Crystal record: WPd6Zn (P4/mmm)

This crystal was built from TaPd6Zn (P4/mmm) by replacing Ta by W.

The geometry is from r2SCAN (our DFT code, 500 eV cutoff) under symmetry constraints. Values from PBEsol (our DFT code) follow a separate relaxation.

Computing times, on virtual CPUs of a shared AMD EPYC server
Method | k-points | One run
r2SCAN (our DFT code) | 10×10×5 | 63 s on 1 CPU
PBEsol (our DFT code) | 10×10×5 | 38 s on 1 CPU
MS-B86bl (VASP) | 10×10×5 | not given
SCAN (GPAW) | 10×10×5 | not given
HSE06 (our DFT code) | 8×8×4 | 43 s on 6 CPUs
PBEsol+DMFT (w2dynamics) | 10×10×6 | not given
One run is the wall time to compute the 8-atom cell from scratch, at fixed geometry with those k-points, plus any analysis of its bands, orbitals and charges, which differs between methods. DMFT's k-points and times are for primitive cells, which can have fewer atoms, and one run covers its bands and all the iterations of its loop.

The resistivity is only the part that phonons cause in a perfect, ordered crystal, by the Boltzmann equation with harmonic phonons and no thermal expansion. In tests, half of 74 compounds measured 1.1 to 2 times r2SCAN's value, or 1.2 to 2.1 times PBEsol's, in part from their defects. A quarter measured more, carbides often several times as much, and a few about a third less than was computed. Spin-orbit coupling is left out, and can matter with W: in tests with Ta, W, Re, Ir and Pt, leaving it out put the resistivity 4 to 36% low. The mean over directions is the inverse of the mean conductivity, and is near a polycrystal's value.

The crystal is tetragonal (P4/mmm). Its primitive cell in POSCAR format:
WPd6Zn
1.0
3.8866 0 0
0 3.8866 0
0 0 7.7775
Zn Pd W
1 6 1
Direct
0 0 0.5
0.5 0.5 0
0.5 0.5 0.5
0 0.5 0.2437
0 0.5 0.7563
0.5 0 0.2437
0.5 0 0.7563
0 0 0

At 0 K, r2SCAN finds no imaginary vibration in a supercell of 144 atoms.

Property | r2SCAN | PBEsol
Formation energy (eV/atom) | −0.230 | −0.261
Volume per atom (Å³) | 14.69 | 14.42
Resistivity from phonons at 300 K (mean over directions), in μΩ cm | 42.1 | 42.7
Bulk modulus (GPa) | n/a | 212

It has no band gap in r2SCAN, and the states at the Fermi level are mainly W d and Pd d. It has none in HSE06 either. The hybrid sX-LDA in the program VASP has no result, as it failed a test of convergence. Dynamical mean-field theory (PBEsol+DMFT in w2dynamics; U = 5.1 eV and J = 0.7 eV on Pd d) describes the paramagnet at 600 K. Such results depend on U and J. The paramagnet is a Fermi liquid. It has a mass enhancement of 1.0 and no large unscreened d moment.